Relaxed structures: AlAs

In AlAs, one As atom in 16 was replaced by Si, Sn or Sb. All runs used one cell of 32 atoms, in which the atoms and the lattice relaxed.

Si substituting for As in AlAs (P42/mnm), 1 in 16, relaxed in r2SCAN (VASP):
{"group": "Imm2", "cell": {"a": 9.685, "b": 16.211, "c": 9.765}, "sites": [["Al", "4c", 0.1677, 0.5, 0.0005], ["Al", "4c", 0.1732, 0, 0.9997], ["Al", "4d", 0, 0.1246, 0.3266], ["Al", "4d", 0, 0.1249, 0.673], ["Al", "4d", 0, 0.3745, 0.6712], ["Al", "4d", 0, 0.3758, 0.3254], ["Al", "8e", 0.1722, 0.2504, 0.0006], ["As", "2a", 0, 0, 0.1871], ["As", "2a", 0, 0, 0.8132], ["As", "2b", 0, 0.5, 0.8083], ["As", "4d", 0, 0.2493, 0.1884], ["As", "4d", 0, 0.2502, 0.8128], ["As", "8e", 0.1873, 0.1244, 0.5004], ["As", "8e", 0.188, 0.3743, 0.5003], ["Si", "2b", 0, 0.5, 0.1909]]}

Si substituting for As in AlAs (P42/mnm), 1 in 16, relaxed in PBEsol (GPAW):
{"group": "Imm2", "cell": {"a": 9.707, "b": 16.245, "c": 9.777}, "sites": [["Al", "4c", 0.1683, 0.5, 0.0028], ["Al", "4c", 0.1737, 0, 0.9994], ["Al", "4d", 0, 0.1247, 0.3258], ["Al", "4d", 0, 0.125, 0.6726], ["Al", "4d", 0, 0.3748, 0.6721], ["Al", "4d", 0, 0.3761, 0.3251], ["Al", "8e", 0.1726, 0.2505, 0.0008], ["As", "2a", 0, 0, 0.1862], ["As", "2a", 0, 0, 0.8129], ["As", "2b", 0, 0.5, 0.8103], ["As", "4d", 0, 0.2496, 0.1881], ["As", "4d", 0, 0.2501, 0.8131], ["As", "8e", 0.1868, 0.1244, 0.4994], ["As", "8e", 0.1875, 0.3743, 0.5003], ["Si", "2b", 0, 0.5, 0.1907]]}

Sn substituting for As in AlAs (P42/mnm), 1 in 16, relaxed in r2SCAN (VASP):
{"group": "Imm2", "cell": {"a": 9.675, "b": 16.285, "c": 9.888}, "sites": [["Al", "4c", 0.1721, 0.5, 0.0161], ["Al", "4c", 0.1734, 0, 0.9999], ["Al", "4d", 0, 0.1239, 0.3272], ["Al", "4d", 0, 0.1243, 0.6756], ["Al", "4d", 0, 0.3677, 0.6629], ["Al", "4d", 0, 0.3725, 0.3284], ["Al", "8e", 0.1706, 0.2512, 0.9985], ["As", "2a", 0, 0, 0.186], ["As", "2a", 0, 0, 0.8139], ["As", "2b", 0, 0.5, 0.1997], ["As", "4d", 0, 0.2484, 0.8118], ["As", "4d", 0, 0.2491, 0.1864], ["As", "8e", 0.1859, 0.1246, 0.5014], ["As", "8e", 0.19, 0.3728, 0.4948], ["Sn", "2b", 0, 0.5, 0.8048]]}

Sn substituting for As in AlAs (P42/mnm), 1 in 16, relaxed in PBEsol (GPAW):
{"group": "Imm2", "cell": {"a": 9.711, "b": 16.327, "c": 9.879}, "sites": [["Al", "4c", 0.1733, 0.5, 0.9865], ["Al", "4c", 0.174, 0, 0.9995], ["Al", "4d", 0, 0.1241, 0.6726], ["Al", "4d", 0, 0.1243, 0.3234], ["Al", "4d", 0, 0.3678, 0.3365], ["Al", "4d", 0, 0.3727, 0.6725], ["Al", "8e", 0.1714, 0.2514, 0.0014], ["As", "2a", 0, 0, 0.1851], ["As", "2a", 0, 0, 0.8139], ["As", "2b", 0, 0.5, 0.8027], ["As", "4d", 0, 0.2485, 0.1875], ["As", "4d", 0, 0.249, 0.8139], ["As", "8e", 0.1851, 0.1247, 0.498], ["As", "8e", 0.1896, 0.3729, 0.5053], ["Sn", "2b", 0, 0.5, 0.1952]]}

Sb substituting for As in AlAs (P42/mnm), 1 in 16, relaxed in r2SCAN (VASP):
{"group": "Imm2", "cell": {"a": 9.773, "b": 16.214, "c": 9.83}, "sites": [["Al", "4c", 0.1729, 0, 0.9988], ["Al", "4c", 0.1788, 0.5, 0.9901], ["Al", "4d", 0, 0.1246, 0.6701], ["Al", "4d", 0, 0.1251, 0.3232], ["Al", "4d", 0, 0.3675, 0.3393], ["Al", "4d", 0, 0.374, 0.6748], ["Al", "8e", 0.1715, 0.2509, 0.0006], ["As", "2a", 0, 0, 0.184], ["As", "2a", 0, 0, 0.8123], ["As", "2b", 0, 0.5, 0.8107], ["As", "4d", 0, 0.2487, 0.814], ["As", "4d", 0, 0.2498, 0.1859], ["As", "8e", 0.1843, 0.1257, 0.4956], ["As", "8e", 0.1886, 0.3736, 0.5061], ["Sb", "2b", 0, 0.5, 0.1913]]}

Sb substituting for As in AlAs (P42/mnm), 1 in 16, relaxed in PBEsol (GPAW):
{"group": "Imm2", "cell": {"a": 9.793, "b": 16.235, "c": 9.847}, "sites": [["Al", "4c", 0.1732, 0, 0.0015], ["Al", "4c", 0.1787, 0.5, 0.0092], ["Al", "4d", 0, 0.1245, 0.3299], ["Al", "4d", 0, 0.1251, 0.6775], ["Al", "4d", 0, 0.3678, 0.6609], ["Al", "4d", 0, 0.374, 0.3246], ["Al", "8e", 0.1718, 0.251, 0.9995], ["As", "2a", 0, 0, 0.1875], ["As", "2a", 0, 0, 0.8167], ["As", "2b", 0, 0.5, 0.1884], ["As", "4d", 0, 0.2485, 0.1856], ["As", "4d", 0, 0.2501, 0.8147], ["As", "8e", 0.1839, 0.1257, 0.5045], ["As", "8e", 0.1882, 0.3736, 0.4937], ["Sb", "2b", 0, 0.5, 0.8088]]}
